Relaxed structures: Ba2ZrNbO6

In Ba2ZrNbO6, one O atom in 24 (next to 2 Nb) was replaced by N or F. All runs used one cell of 40 atoms, in which the atoms and the lattice relaxed.

N substituting for O (next to 2 Nb) in Ba2ZrNbO6 (P4/mmm), 1 in 24, relaxed in PBE:
{"group": "Immm", "cell": {"a": 8.352, "b": 8.37, "c": 16.677}, "sites": [["Ba", "8m", 0.2454, 0, 0.1215], ["Ba", "8m", 0.2498, 0.5, 0.1238], ["N", "2d", 0, 0.5, 0], ["Nb", "4g", 0, 0.2608, 0], ["Nb", "4h", 0, 0.2496, 0.5], ["O", "2a", 0, 0, 0], ["O", "2b", 0, 0.5, 0.5], ["O", "2c", 0, 0, 0.5], ["O", "4i", 0, 0, 0.2504], ["O", "4j", 0, 0.5, 0.2493], ["O", "8k", 0.25, 0.25, 0.25], ["O", "8l", 0, 0.248, 0.122], ["O", "8l", 0, 0.2505, 0.3786], ["O", "8n", 0.2481, 0.2494, 0.5], ["Zr", "8l", 0, 0.2503, 0.2504]]}

F substituting for O (next to 2 Nb) in Ba2ZrNbO6 (P4/mmm), 1 in 24, relaxed in PBE:
{"group": "Immm", "cell": {"a": 8.353, "b": 8.41, "c": 16.702}, "sites": [["Ba", "8m", 0.244, 0.5, 0.3752], ["Ba", "8m", 0.2447, 0, 0.3754], ["F", "2a", 0, 0, 0], ["Nb", "4g", 0, 0.266, 0], ["Nb", "4h", 0, 0.2492, 0.5], ["O", "2b", 0, 0.5, 0.5], ["O", "2c", 0, 0, 0.5], ["O", "2d", 0, 0.5, 0], ["O", "4i", 0, 0, 0.2505], ["O", "4j", 0, 0.5, 0.2489], ["O", "8k", 0.25, 0.25, 0.25], ["O", "8l", 0, 0.2473, 0.1213], ["O", "8l", 0, 0.2513, 0.3771], ["O", "8n", 0.2498, 0.251, 0], ["Zr", "8l", 0, 0.2496, 0.249]]}
